Relaxed structures: Sb2Si3S9

Biaxial strain was applied to Sb2Si3S9 in the (0001) plane. Positive strain is tensile. The atoms and the rest of the lattice relaxed, so that the only stress is the imposed one.

Sb2Si3S9 (P63/m), relaxed in r2SCAN+D3(BJ) (VASP):
{"group": "P6_3/m", "cell": {"a": 8.409, "c": 11.681}, "sites": [["S", "6h", 0.0686, 0.7831, 0.25], ["S", "12i", 0.0621, 0.6576, 0.5961], ["Sb", "4f", "1/3", "2/3", 0.5051], ["Si", "6h", 0.0681, 0.7929, 0.75]]}

Sb2Si3S9 (P63/m), relaxed in rev-vdW-DF2 (VASP):
{"group": "P6_3/m", "cell": {"a": 8.417, "c": 11.664}, "sites": [["S", "6h", 0.0682, 0.7791, 0.25], ["S", "12i", 0.0583, 0.6561, 0.5938], ["Sb", "4f", "1/3", "2/3", 0.0002], ["Si", "6h", 0.0671, 0.7915, 0.75]]}

Sb2Si3S9 (P63/m), -2% biaxial strain in the (0001) plane, relaxed in r2SCAN+D3(BJ) (VASP):
{"group": "P6_3/m", "cell": {"a": 8.241, "c": 11.901}, "sites": [["S", "6h", 0.0675, 0.7765, 0.25], ["S", "12i", 0.0582, 0.6539, 0.5975], ["Sb", "4f", "1/3", "2/3", 0.5038], ["Si", "6h", 0.0665, 0.7887, 0.75]]}

Sb2Si3S9 (P63/m), -2% biaxial strain in the (0001) plane, relaxed in rev-vdW-DF2 (VASP):
{"group": "P6_3/m", "cell": {"a": 8.249, "c": 11.887}, "sites": [["S", "6h", 0.0676, 0.7727, 0.25], ["S", "12i", 0.0551, 0.6535, 0.5949], ["Sb", "4f", "1/3", "2/3", 0.002], ["Si", "6h", 0.066, 0.7876, 0.75]]}

Sb2Si3S9 (P63/m), -1% biaxial strain in the (0001) plane, relaxed in r2SCAN+D3(BJ) (VASP):
{"group": "P6_3/m", "cell": {"a": 8.325, "c": 11.79}, "sites": [["S", "6h", 0.068, 0.7797, 0.25], ["S", "12i", 0.0601, 0.6555, 0.5968], ["Sb", "4f", "1/3", "2/3", 0.5045], ["Si", "6h", 0.0672, 0.7908, 0.75]]}

Sb2Si3S9 (P63/m), -1% biaxial strain in the (0001) plane, relaxed in rev-vdW-DF2 (VASP):
{"group": "P6_3/m", "cell": {"a": 8.333, "c": 11.774}, "sites": [["S", "6h", 0.0678, 0.7759, 0.25], ["S", "12i", 0.0566, 0.6546, 0.5944], ["Sb", "4f", "1/3", "2/3", 0.0011], ["Si", "6h", 0.0665, 0.7895, 0.75]]}

Sb2Si3S9 (P63/m), +1% biaxial strain in the (0001) plane, relaxed in r2SCAN+D3(BJ) (VASP):
{"group": "P6_3/m", "cell": {"a": 8.493, "c": 11.577}, "sites": [["S", "6h", 0.0692, 0.7864, 0.25], ["S", "12i", 0.0643, 0.6601, 0.5954], ["Sb", "4f", "1/3", "2/3", 0.5057], ["Si", "6h", 0.069, 0.7951, 0.75]]}

Sb2Si3S9 (P63/m), +1% biaxial strain in the (0001) plane, relaxed in rev-vdW-DF2 (VASP):
{"group": "P6_3/m", "cell": {"a": 8.502, "c": 11.556}, "sites": [["S", "6h", 0.0687, 0.7825, 0.25], ["S", "12i", 0.0602, 0.6581, 0.593], ["Sb", "4f", "1/3", "2/3", 0.5007], ["Si", "6h", 0.0679, 0.7936, 0.75]]}

Sb2Si3S9 (P63/m), +2% biaxial strain in the (0001) plane, relaxed in r2SCAN+D3(BJ) (VASP):
{"group": "P6_3/m", "cell": {"a": 8.578, "c": 11.471}, "sites": [["S", "6h", 0.0701, 0.7899, 0.25], ["S", "12i", 0.0668, 0.6629, 0.5945], ["Sb", "4f", "1/3", "2/3", 0.5063], ["Si", "6h", 0.0701, 0.7974, 0.75]]}

Sb2Si3S9 (P63/m), +2% biaxial strain in the (0001) plane, relaxed in rev-vdW-DF2 (VASP):
{"group": "P6_3/m", "cell": {"a": 8.586, "c": 11.454}, "sites": [["S", "6h", 0.0694, 0.7858, 0.25], ["S", "12i", 0.0624, 0.6603, 0.5923], ["Sb", "4f", "1/3", "2/3", 0.5016], ["Si", "6h", 0.0688, 0.7957, 0.75]]}

Sb2Si3S9 (P63/m), +2% biaxial strain in the (0001) plane, other dimensions held, relaxed in r2SCAN+D3(BJ) (VASP):
{"group": "P6_3/m", "cell": {"a": 8.578, "c": 11.688}, "sites": [["S", "6h", 0.069, 0.7891, 0.25], ["S", "12i", 0.066, 0.6618, 0.5971], ["Sb", "4f", "1/3", "2/3", 0.5112], ["Si", "6h", 0.069, 0.7964, 0.75]]}

Sb2Si3S9 (P63/m), +2% biaxial strain in the (0001) plane, other dimensions held, relaxed in rev-vdW-DF2 (VASP):
{"group": "P6_3/m", "cell": {"a": 8.586, "c": 11.662}, "sites": [["S", "6h", 0.0681, 0.785, 0.25], ["S", "12i", 0.0615, 0.659, 0.5949], ["Sb", "4f", "1/3", "2/3", 0.5064], ["Si", "6h", 0.0675, 0.7946, 0.75]]}
